Ru2Ni (C2/c)

The starting structure is a calculated one from the Alexandria database (agm002113866).

How was it computed?
The geometry is from r2SCAN (our DFT code, 500 eV cutoff) under symmetry constraints. Values from PBEsol (our DFT code) follow a separate relaxation.

Computing times, on virtual CPUs of a shared AMD EPYC server
Method | k-points | One run
r2SCAN (our DFT code) | 10×10×9 | 1.9 min on 1 CPU
PBEsol (our DFT code) | 10×10×9 | 78 s on 1 CPU
OFR2 (VASP) | 10×10×9 | not given
SCAN (VASP) | 10×10×9 | not given
HSE06 (our DFT code) | 8×8×7 | 86 s on 6 CPUs
HISS (our DFT code) | 8×8×7 | 97 s on 6 CPUs
One run is the wall time to compute the 6-atom cell from scratch, at fixed geometry with those k-points, plus any analysis of its bands, orbitals and charges, which differs between methods.

The properties listed below are for a state with no moment on Ni. The plasma energy is the unscreened one, from the bands' slopes on the Fermi surface, which was sampled on a fine grid of its own, and not on the k-mesh. It is not the plasmon's energy, which is shifted by transitions between bands. Among metals that have been measured, Drude fits to optical data mostly come within 10% of such values for simple and noble metals. They are up to about 40% lower for transition metals and their compounds, and lower still for strongly correlated ones. The mean over directions is a root mean square. The resistivity is only the part that phonons cause in a perfect, ordered crystal, by the Boltzmann equation with harmonic phonons and no thermal expansion. In tests, half of 74 compounds measured 1.1 to 2 times r2SCAN's value, or 1.2 to 2.1 times PBEsol's, in part from their defects. A quarter measured more, carbides often several times as much, and a few about a third less than was computed. The mean over directions is the inverse of the mean conductivity, and is near a polycrystal's value.

What does the calculation predict?
Property | Method and value
Formation energy (eV/atom) | r2SCAN gives 0.066, PBEsol gives 0.047
Volume per atom (Å³) | r2SCAN gives 12.53, PBEsol gives 12.39
Resistivity from phonons at 300 K (mean over directions), in μΩ cm | r2SCAN gives 28.0, PBEsol gives 26.0
Drude plasma energy (mean over directions), in eV | r2SCAN gives 3.91, PBEsol gives 3.90

It has no band gap in r2SCAN, and the states at the Fermi level are mainly Ru d and Ni d. It has none in HSE06 or HISS either. With a finer grid through the Fermi surface, r2SCAN gives a Drude plasma energy (mean over directions) of 4.02 eV.

What is known of its stability?
At 0 K, r2SCAN finds no imaginary vibration in a supercell of 192 atoms. In r2SCAN it is unstable against its elements.

Where are the atoms?
The crystal is monoclinic, C2/c (No. 15), with a = 7.850 Å, b = 4.537 Å, c = 5.034 Å, β = 123.0°. Its sites are Ni 4e (0, 0.083, 3/4); Ru 8f (0.169, 0.414, 0.250).